Relaxed structures: Zr5Te4

In Zr5Te4, one Zr atom in 15 (7-fold site) was replaced by Ti or Hf. All runs used one cell of 27 atoms, in which the atoms and the lattice relaxed.

Ti substituting for Zr (7-fold site) in Zr5Te4 (I4/m), 1 in 15, relaxed in r2SCAN:
27
Lattice="-5.4243 5.4106 5.8055 -5.4172 -5.4034 -5.8055 -5.4172 -5.4034 5.8055" pbc="T T T"
Te -8.464 -5.959 -1.935
Zr -5.417 -5.397 -1.935
Te -6.007 -2.378 -1.935
Te -2.985 -0.619 -0.054
Zr -7.505 -3.987 0.018
Zr -4.011 -3.344 0.005
Te -10.302 -3.019 -0.017
Zr -9.428 -8.747 1.93
Te -5.99 -2.369 1.935
Zr -8.771 -1.407 1.937
Zr -2.088 1.416 1.917
Te -8.402 -6.022 1.99
Zr -12.264 -2.052 1.955
Zr -14.2 -6.827 3.87
Zr -7.489 -3.974 3.87
Zr -3.992 -3.334 3.87
Te -10.266 -3.025 3.87
Te -7.785 0.637 3.87
Ti -6.785 3.367 3.87
Te -13.228 -4.826 5.803
Te -5.99 -2.369 5.806
Zr -12.264 -2.052 5.785
Zr -8.771 -1.407 5.803
Te -7.81 0.577 7.743
Te -10.302 -3.019 7.758
Zr -10.844 -0.004 7.769
Zr -10.844 -0.004 11.583

Ti substituting for Zr (7-fold site) in Zr5Te4 (I4/m), 1 in 15, relaxed in PBEsol:
27
Lattice="-5.3512 5.3506 5.687 -5.3446 -5.344 -5.687 -5.3446 -5.344 5.687" pbc="T T T"
Te -8.388 -5.883 -1.896
Zr -5.346 -5.338 -1.896
Te -5.909 -2.323 -1.896
Te -2.98 -0.59 -0.054
Zr -7.404 -3.937 0.015
Zr -3.936 -3.305 -0.003
Te -10.181 -3.012 -0.021
Zr -9.281 -8.649 1.898
Te -8.325 -5.934 1.95
Te -5.893 -2.313 1.891
Zr -12.112 -2.029 1.911
Zr -8.655 -1.399 1.897
Zr -2.059 1.407 1.881
Zr -14.008 -6.758 3.791
Zr -7.384 -3.921 3.791
Zr -3.93 -3.301 3.791
Te -10.144 -3.022 3.791
Te -7.641 0.604 3.791
Ti -6.724 3.316 3.791
Te -13.015 -4.788 5.684
Te -5.893 -2.313 5.692
Zr -12.112 -2.029 5.672
Zr -8.655 -1.399 5.686
Te -10.181 -3.012 7.604
Zr -10.699 -0.004 7.607
Te -7.67 0.556 7.585
Zr -10.699 -0.004 11.349

Hf substituting for Zr (7-fold site) in Zr5Te4 (I4/m), 1 in 15, relaxed in r2SCAN:
27
Lattice="-5.4258 5.4242 5.8132 -5.4265 -5.425 -5.8132 -5.4265 -5.425 5.8132" pbc="T T T"
Te -8.464 -5.994 -1.938
Te -6.008 -2.39 -1.938
Zr -7.501 -4.004 0.005
Zr -4.004 -3.352 -0.002
Te -10.291 -3.045 -0.001
Te -3.028 -0.584 -0.013
Zr -9.43 -8.776 1.939
Te -5.998 -2.385 1.936
Zr -12.276 -2.074 1.943
Zr -8.78 -1.421 1.934
Zr -2.074 1.421 1.933
Te -8.455 -6.009 1.951
Zr -14.221 -6.853 3.875
Zr -7.493 -4.003 3.875
Zr -4.002 -3.347 3.875
Te -10.274 -3.036 3.875
Zr -10.848 0.002 3.875
Te -7.802 0.587 3.875
Hf -6.836 3.36 3.875
Te -13.246 -4.852 5.811
Te -5.998 -2.385 5.815
Zr -12.276 -2.074 5.808
Zr -8.78 -1.421 5.817
Te -10.291 -3.045 7.751
Zr -10.853 -0.003 7.755
Te -7.819 0.573 7.753
Zr -10.853 -0.003 11.622

Hf substituting for Zr (7-fold site) in Zr5Te4 (I4/m), 1 in 15, relaxed in PBEsol:
27
Lattice="-5.3605 5.3612 5.6979 -5.3581 -5.3588 -5.6979 -5.3581 -5.3588 5.6979" pbc="T T T"
Te -8.391 -5.908 -1.899
Zr -5.355 -5.357 -1.899
Te -5.916 -2.327 -1.899
Zr -7.406 -3.944 0.002
Zr -3.942 -3.312 -0.003
Te -10.176 -3.036 0.001
Te -3.027 -0.557 -0.008
Zr -0.001 -0.002 -0.002
Zr -9.3 -8.671 1.902
Te -8.385 -5.916 1.908
Zr -5.359 -5.361 1.902
Te -5.909 -2.325 1.898
Zr -12.134 -2.044 1.903
Zr -8.671 -1.411 1.898
Zr -2.048 1.415 1.897
Zr -14.042 -6.777 3.799
Zr -7.401 -3.944 3.799
Zr -3.943 -3.31 3.799
Te -10.163 -3.029 3.799
Te -7.673 0.564 3.799
Hf -6.765 3.325 3.799
Te -13.048 -4.805 5.696
Te -5.909 -2.325 5.7
Zr -12.134 -2.044 5.694
Zr -8.671 -1.411 5.7
Te -10.176 -3.036 7.596
Te -7.69 0.553 7.599
